BiTl2FeO6 (R3)

This crystal was derived from BiIn2FeO6 (R3) by replacing In by Tl.

Structure relaxed by HSE06 in our DFT code. Also run on that structure: PBEsol+SOC (VASP). Relaxed separately: r2SCAN (our DFT code).

Computing times, on virtual CPUs of a shared AMD EPYC server
Method | k-points | One run
HSE06 (our DFT code) | 3×3×3 | 1.8 min on 1 CPU
r2SCAN (our DFT code) | 5×5×5 | 87 s on 1 CPU
PBEsol+SOC (VASP) | 5×5×5 | not given
r2SCAN+rVV10 (our DFT code) | 5×5×5 | 50 s on 1 CPU
TASK (VASP) | 5×5×5 | not given
r2SCANh (our DFT code) | 3×3×3 | 2.5 min on 1 CPU
G0W0@HSE06 (VASP) | 3×3×3 | not given
evGW@r2SCAN (VASP) | 2×2×2 | not given
PBEsol+DMFT (w2dynamics) | 8×8×8 | not given
One run is the wall time to compute the 10-atom cell from scratch, at fixed geometry with those k-points, plus any analysis of its bands, orbitals and charges, which differs between methods. Semilocal runs correct the energies, forces and stresses of HSE06 (our DFT code) and r2SCANh (our DFT code) for a coarse k-mesh, and a single run's time leaves them out. DMFT's k-points and times are for primitive cells, which can have fewer atoms, and one run covers its bands and all the iterations of its loop.

The HSE06 k-mesh is coarse, which can put its gap about 0.05 eV off. Bulk BiTl2FeO6 was computed with parallel spins. At its relaxed geometry under PBEsol, the lower of two antiparallel starts ends about 65 meV per magnetic atom lower, so the moment, gap and stability given are not the ground state's.

Property | HSE06 | r2SCAN | PBEsol+SOC
Band gap (eV) | 1.65 | 0.67 | 0.00
Formation energy (eV/atom) | −0.910 | −1.038 | n/a
Spin moment per atom (μB) | 0.50 | 0.50 | 0.50
Volume per atom (Å³) | 13.61 | 13.72 | n/a
Bulk modulus (GPa) | 150 | 141 | n/a
Harmonic-mean hole mass (m_e) | n/a | 1.29 | n/a

evGW@r2SCAN tends to overestimate gaps. The self-consistent evGW@r2SCAN in the program VASP gives a band gap of 1.67 eV. Dynamical mean-field theory (PBEsol+DMFT in w2dynamics; U = 7.2 eV and J = 0.82 eV on Fe d; a static U of 8 eV on O p) describes the paramagnet at 600 K. Such results depend on U and J, and a gap is typically 0.6 eV off. The paramagnet is an insulator, whose states are 32% Fe d just below the gap and 0% just above. It has a gap of about 1.1 eV and unscreened d moments of up to 4.7 μB.

At 0 K, PBEsol in our DFT code finds no imaginary vibration at the zone centre.

The crystal is trigonal (R3). Its primitive cell in extended XYZ format, in Å:
10
Lattice="2.8159 1.6258 4.9533 -2.8159 1.6258 4.9533 0 -3.2516 4.9533" pbc="T T T"
O 1.561 0.016 9.022
O -0.767 -1.359 9.022
O -0.794 1.344 9.022
O -1.782 0.155 6.684
O 1.025 1.466 6.684
O 0.757 -1.621 6.684
Fe 0 0 7.619
Tl 0 0 10.864
Tl 0 0 3.324
Bi 0 0 0.048

Tl has 6 O at 2.17 to 2.41 Å; Fe has 6 O at 2.02 to 2.10 Å; Bi has 6 O at 2.27 to 2.46 Å.